Relaxed structures: NbWAlC

One point defect at a time was put into NbWAlC: W vacancy; Al-on-W antisite. The perfect cell has 32 atoms. Its lattice was held, and the atoms relaxed.

A neutral W vacancy in NbWAlC (P63mc), 32-atom cell, relaxed in r2SCAN (VASP):
{"group": "P3m1", "cell": {"a": 6.101, "c": 13.713}, "sites": [["Al", "1a", 0, 0, 0.253], ["Al", "1b", "1/3", "2/3", 0.7565], ["Al", "3d", 0.3231, 0.1615, 0.7562], ["Al", "3d", 0.5029, 0.0058, 0.253], ["C", "1c", "2/3", "1/3", 0.4969], ["C", "1c", "2/3", "1/3", 0.9931], ["C", "3d", 0.1656, 0.3311, 0.993], ["C", "3d", 0.1667, 0.3335, 0.4959], ["Nb", "1a", 0, 0, 0.5921], ["Nb", "1b", "1/3", "2/3", 0.0958], ["Nb", "3d", 0.0012, 0.5006, 0.5892], ["Nb", "3d", 0.3302, 0.1651, 0.0858], ["W", "1b", "1/3", "2/3", 0.4081], ["W", "3d", 0.011, 0.5055, 0.914], ["W", "3d", 0.3348, 0.1674, 0.4108]]}

A neutral W vacancy in NbWAlC (P63mc), 32-atom cell, relaxed in PBEsol (Quantum ESPRESSO):
{"group": "P3m1", "cell": {"a": 6.077, "c": 13.641}, "sites": [["Al", "1a", 0, 0, 0.2526], ["Al", "1b", "1/3", "2/3", 0.7561], ["Al", "3d", 0.3227, 0.1614, 0.7566], ["Al", "3d", 0.502, 0.004, 0.2525], ["C", "1c", "2/3", "1/3", 0.4973], ["C", "1c", "2/3", "1/3", 0.9935], ["C", "3d", 0.1639, 0.3277, 0.9926], ["C", "3d", 0.1666, 0.3333, 0.4966], ["Nb", "1a", 0, 0, 0.5913], ["Nb", "1b", "1/3", "2/3", 0.094], ["Nb", "3d", 0.0009, 0.5005, 0.5888], ["Nb", "3d", 0.3303, 0.1652, 0.0854], ["W", "1b", "1/3", "2/3", 0.4095], ["W", "3d", 0.0104, 0.5052, 0.9143], ["W", "3d", 0.3346, 0.1673, 0.4115]]}

A neutral Al-on-W antisite in NbWAlC (P63mc), 32-atom cell, relaxed in r2SCAN (VASP):
{"group": "P3m1", "cell": {"a": 6.101, "c": 13.713}, "sites": [["Al", "1a", 0, 0, 0.254], ["Al", "1a", 0, 0, 0.9123], ["Al", "1b", "1/3", "2/3", 0.7548], ["Al", "3d", 0.0006, 0.5003, 0.2539], ["Al", "3d", 0.3316, 0.1658, 0.7524], ["C", "1c", "2/3", "1/3", 0.4965], ["C", "1c", "2/3", "1/3", 0.9961], ["C", "3d", 0.1651, 0.3303, 0.9956], ["C", "3d", 0.1662, 0.3323, 0.4959], ["Nb", "1a", 0, 0, 0.5914], ["Nb", "1b", "1/3", "2/3", 0.0896], ["Nb", "3d", 0.0012, 0.5006, 0.5896], ["Nb", "3d", 0.3311, 0.1656, 0.0895], ["W", "1b", "1/3", "2/3", 0.4101], ["W", "3d", 0.0045, 0.5022, 0.9116], ["W", "3d", 0.3341, 0.1671, 0.4099]]}

A neutral Al-on-W antisite in NbWAlC (P63mc), 32-atom cell, relaxed in PBEsol (Quantum ESPRESSO):
{"group": "P3m1", "cell": {"a": 6.077, "c": 13.641}, "sites": [["Al", "1a", 0, 0, 0.2537], ["Al", "1a", 0, 0, 0.9119], ["Al", "1b", "1/3", "2/3", 0.7544], ["Al", "3d", 0.001, 0.5005, 0.2535], ["Al", "3d", 0.3326, 0.1663, 0.7521], ["C", "1c", "2/3", "1/3", 0.4968], ["C", "1c", "2/3", "1/3", 0.9964], ["C", "3d", 0.1649, 0.3297, 0.9962], ["C", "3d", 0.1661, 0.3322, 0.4963], ["Nb", "1a", 0, 0, 0.5905], ["Nb", "1b", "1/3", "2/3", 0.0886], ["Nb", "3d", 0.0011, 0.5006, 0.5888], ["Nb", "3d", 0.3311, 0.1656, 0.089], ["W", "1b", "1/3", "2/3", 0.411], ["W", "3d", 0.0043, 0.5022, 0.9124], ["W", "3d", 0.334, 0.167, 0.4106]]}
